Relaxed structures: Hf3S4Se2

In Hf3S4Se2, every Hf atom was replaced by Zr, Mo or Sn. Each began in the structure of Hf3S4Se2, and the atoms and the lattice relaxed within its symmetry.

Hf3S4Se2 (P3m1), relaxed in rev-vdW-DF2 (VASP):
{"group": "P3m1", "cell": {"a": 3.653, "c": 17.833}, "sites": [["Hf", "1b", "1/3", "2/3", 0.3334], ["Hf", "1b", "1/3", "2/3", 0.6708], ["Hf", "1b", "1/3", "2/3", 0.9944], ["S", "1a", 0, 0, 0.9139], ["S", "1c", "2/3", "1/3", 0.075], ["S", "1c", "2/3", "1/3", 0.4125], ["S", "1c", "2/3", "1/3", 0.7498], ["Se", "1a", 0, 0, 0.2414], ["Se", "1a", 0, 0, 0.5789]]}

Zr3S4Se2 (P3m1), relaxed in rev-vdW-DF2 (VASP):
{"group": "P3m1", "cell": {"a": 3.691, "c": 17.777}, "sites": [["S", "1a", 0, 0, 0.9134], ["S", "1c", "2/3", "1/3", 0.0759], ["S", "1c", "2/3", "1/3", 0.4132], ["S", "1c", "2/3", "1/3", 0.7504], ["Se", "1a", 0, 0, 0.2405], ["Se", "1a", 0, 0, 0.5778], ["Zr", "1b", "1/3", "2/3", 0.3335], ["Zr", "1b", "1/3", "2/3", 0.6709], ["Zr", "1b", "1/3", "2/3", 0.9946]]}

Mo3S4Se2 (P3m1), unstable to distortion according to a learned potential, relaxed in rev-vdW-DF2 (VASP):
{"group": "P3m1", "cell": {"a": 3.21, "c": 18.68}, "sites": [["Mo", "1b", "1/3", "2/3", 0.3335], ["Mo", "1b", "1/3", "2/3", 0.6735], ["Mo", "1b", "1/3", "2/3", 0.9913], ["S", "1a", 0, 0, 0.9073], ["S", "1c", "2/3", "1/3", 0.0755], ["S", "1c", "2/3", "1/3", 0.4164], ["S", "1c", "2/3", "1/3", 0.7563], ["Se", "1a", 0, 0, 0.2381], ["Se", "1a", 0, 0, 0.5781]]}

Sn3S4Se2 (P3m1), relaxed in rev-vdW-DF2 (VASP):
{"group": "P3m1", "cell": {"a": 3.746, "c": 17.849}, "sites": [["S", "1a", 0, 0, 0.9118], ["S", "1c", "2/3", "1/3", 0.0759], ["S", "1c", "2/3", "1/3", 0.4146], ["S", "1c", "2/3", "1/3", 0.7526], ["Se", "1a", 0, 0, 0.2408], ["Se", "1a", 0, 0, 0.5788], ["Sn", "1b", "1/3", "2/3", 0.3319], ["Sn", "1b", "1/3", "2/3", 0.67], ["Sn", "1b", "1/3", "2/3", 0.9936]]}

Mo3S4Se2 (P3m1), held on the lattice of Hf3S4Se2, relaxed in rev-vdW-DF2 (VASP):
{"group": "P3m1", "cell": {"a": 3.654, "c": 17.83}, "sites": [["Mo", "1b", "1/3", "2/3", 0.3336], ["Mo", "1b", "1/3", "2/3", 0.6725], ["Mo", "1b", "1/3", "2/3", 0.994], ["S", "1a", 0, 0, 0.918], ["S", "1c", "2/3", "1/3", 0.0702], ["S", "1c", "2/3", "1/3", 0.4072], ["S", "1c", "2/3", "1/3", 0.7458], ["Se", "1a", 0, 0, 0.245], ["Se", "1a", 0, 0, 0.5838]]}
